Cd2TaNbO7 (Cm)

Cd2TaNbO7 was built from Mg2Nb2O7 (C2/m) by replacing Mg by Cd, then replacing 50% of the Nb by Ta in an ordered pattern.

How was it computed?
We optimised the atoms and lattice with plane-wave r2SCAN in VASP, keeping the symmetry. We then ran the hybrid HSE06 (Quantum ESPRESSO) on the result. For comparison we relaxed it with PBEsol (GPAW).

Computing times, on virtual CPUs of a shared Intel Xeon server
Method | k-points | One run
r2SCAN (VASP) | 5×5×5 | not given
PBEsol (GPAW) | 5×5×5 | 3.7 min on 4 CPUs
SCAN (GPAW) | 5×5×5 | 12 min on 8 CPUs
r2SCAN-L (VASP) | 5×5×5 | not given
SOGGA11-X (VASP) | 3×3×3 | not given
HSE06 (Quantum ESPRESSO) | 3×3×3 | not given
HSE06+BSE (VASP) | 4×4×4 | not given
One run is the wall time to compute the 11-atom cell from scratch, at fixed geometry with those k-points, plus any analysis of its bands, orbitals and charges, which differs between methods. The time of a method with +BSE in its name includes its semilocal bands and screening, but not the run whose gap it borrows.

Optical values are for the mean permittivity over polarisations, from direct transitions, broadened by 0.1 eV or more, and lack excitons, local fields and phonons. They have a k-mesh of their own (8×8×8), which can leave them a few per cent off. For HSE06 they come from the transitions of r2SCAN, all moved by the difference between the direct gaps, which can jump by a few tenths of an eV where that gap changes its k-point or its bands. The onset of absorption is not the band gap. In tests on known crystals, it was typically 23% too low in PBEsol and 8% too low in r2SCAN, but 9% too high with the hybrid HSE06.

Where are the atoms?
The crystal is monoclinic (Cm). Its primitive cell in POSCAR format:
Cd2TaNbO7
1.0
3.3935 -4.6845 0.0526
3.3935 4.6845 0.0526
-1.089 0 5.3577
O Cd Ta Nb
7 2 1 1
Direct
0.0012 0.0012 0.4963
0.4306 0.4306 0.714
0.5635 0.5635 0.2938
0.0652 0.3989 0.2114
0.9317 0.6039 0.7876
0.6039 0.9317 0.7876
0.3989 0.0652 0.2114
0.6902 0.3083 0.9997
0.3083 0.6902 0.9997
0.2566 0.2566 0.3968
0.7498 0.7498 0.6018

What does the calculation predict?
Property | Method and value
Band gap (eV) | r2SCAN gives 3.79, HSE06 gives 4.69, PBEsol gives 3.24
Formation energy (eV/atom) | r2SCAN gives −2.407, PBEsol gives −2.172
Volume per atom (Å³) | r2SCAN gives 15.53, PBEsol gives 15.24
Onset of strong absorption (10 per μm), in eV | r2SCAN gives 4.23, HSE06 gives 5.03, PBEsol gives 3.74

In r2SCAN the gap is indirect; the valence edge is mainly O p; the conduction edge is mainly Cd s and O s. The hybrid SOGGA11-X in the program VASP disagrees on the onset of strong absorption (10 per μm), giving 7.31 eV. Excitons were added by the Bethe-Salpeter equation (HSE06+BSE, in VASP), on PBEsol bands moved rigidly to the gap of HSE06. In tests, such excitons' binding energies lay up to 35% above those of published calculations. The ions are held still. In a polar crystal their screening weakens the real binding, at times severalfold if it is well under 1 eV. The equation's k-mesh and limited bands can put its refractive index 5% off, or 10% near the absorption edge. HSE06's gap is often 1 to 3 eV too narrow in a wide-gap crystal, and about 1 eV in a thin film, which puts the excitons too low by as much, and an index up to 15% too high. In HSE06+BSE, the lowest direct exciton's binding energy is 0.78 eV, the lowest bright exciton's energy is 4.06 eV, the onset of strong absorption is 4.08 eV and the mean refractive index at 589 nm is 2.13. The binding energy counts from the smallest direct gap, and that exciton is bright.

What is known of its stability?
At 0 K, the machine-learned potential SevenNet-l3i5 finds no imaginary vibration at the zone centre.